Relaxed structures: NaAlSi

In NaAlSi, one Si atom in 8 was replaced by Ga or Ge. All runs used one cell of 24 atoms, in which the atoms and the lattice relaxed.

Ga substituting for Si in NaAlSi (P4/nmm), 1 in 8, relaxed in r2SCAN (VASP):
{"group": "I4mm", "cell": {"a": 8.164, "c": 14.838}, "sites": [["Al", "8d", 0, 0.2465, 0.0003], ["Al", "8d", 0, 0.2514, 0.499], ["Ga", "2a", 0, 0, 0.1137], ["Na", "2a", 0, 0, 0.319], ["Na", "2a", 0, 0, 0.8184], ["Na", "4b", 0, 0.5, 0.3183], ["Na", "8c", 0.2494, 0.2494, 0.1817], ["Si", "2a", 0, 0, 0.6022], ["Si", "4b", 0, 0.5, 0.1031], ["Si", "8c", 0.25, 0.25, 0.895]]}

Ga substituting for Si in NaAlSi (P4/nmm), 1 in 8, relaxed in PBEsol (GPAW):
{"group": "I4mm", "cell": {"a": 8.163, "c": 14.855}, "sites": [["Al", "8d", 0, 0.2465, 0.0004], ["Al", "8d", 0, 0.2516, 0.4987], ["Ga", "2a", 0, 0, 0.1163], ["Na", "2a", 0, 0, 0.3194], ["Na", "2a", 0, 0, 0.818], ["Na", "4b", 0, 0.5, 0.3175], ["Na", "8c", 0.25, 0.25, 0.682], ["Si", "2a", 0, 0, 0.6027], ["Si", "4b", 0, 0.5, 0.1038], ["Si", "8c", 0.2497, 0.2497, 0.8941]]}

Ga substituting for Si in NaAlSi (P4/nmm), 1 in 8, relaxed in LDA (CP2K):
{"group": "I4mm", "cell": {"a": 8.069, "c": 14.631}, "sites": [["Al", "8d", 0, 0.2464, 0.0003], ["Al", "8d", 0, 0.2512, 0.4994], ["Ga", "2a", 0, 0, 0.1146], ["Na", "2a", 0, 0, 0.3171], ["Na", "2a", 0, 0, 0.8157], ["Na", "4b", 0, 0.5, 0.3165], ["Na", "8c", 0.2467, 0.2467, 0.1831], ["Si", "2a", 0, 0, 0.6035], ["Si", "4b", 0, 0.5, 0.104], ["Si", "8c", 0.2499, 0.2499, 0.3943]]}

Ge substituting for Si in NaAlSi (P4/nmm), 1 in 8, relaxed in r2SCAN (VASP):
{"group": "I4mm", "cell": {"a": 8.221, "c": 14.62}, "sites": [["Al", "8d", 0, 0.2499, 0.4999], ["Al", "8d", 0, 0.251, 0.9996], ["Ge", "2a", 0, 0, 0.1076], ["Na", "2a", 0, 0, 0.3193], ["Na", "2a", 0, 0, 0.8187], ["Na", "4b", 0, 0.5, 0.3186], ["Na", "8c", 0.2497, 0.2497, 0.6812], ["Si", "2a", 0, 0, 0.6039], ["Si", "4b", 0, 0.5, 0.1038], ["Si", "8c", 0.25, 0.25, 0.8957]]}

Ge substituting for Si in NaAlSi (P4/nmm), 1 in 8, relaxed in PBEsol (GPAW):
{"group": "I4mm", "cell": {"a": 8.229, "c": 14.627}, "sites": [["Al", "8d", 0, 0.25, 0.4999], ["Al", "8d", 0, 0.251, 0.9995], ["Ge", "2a", 0, 0, 0.1089], ["Na", "2a", 0, 0, 0.3197], ["Na", "2a", 0, 0, 0.8186], ["Na", "4b", 0, 0.5, 0.3181], ["Na", "8c", 0.2488, 0.2488, 0.6815], ["Si", "2a", 0, 0, 0.6044], ["Si", "4b", 0, 0.5, 0.1045], ["Si", "8c", 0.2499, 0.2499, 0.8949]]}

Ge substituting for Si in NaAlSi (P4/nmm), 1 in 8, relaxed in LDA (CP2K):
{"group": "I4mm", "cell": {"a": 8.134, "c": 14.454}, "sites": [["Al", "8d", 0, 0.2499, 0.4999], ["Al", "8d", 0, 0.2508, 0.9995], ["Ge", "2a", 0, 0, 0.108], ["Na", "2a", 0, 0, 0.3178], ["Na", "2a", 0, 0, 0.817], ["Na", "4b", 0, 0.5, 0.3168], ["Na", "8c", 0.25, 0.25, 0.183], ["Si", "2a", 0, 0, 0.6045], ["Si", "4b", 0, 0.5, 0.1043], ["Si", "8c", 0.25, 0.25, 0.8952]]}
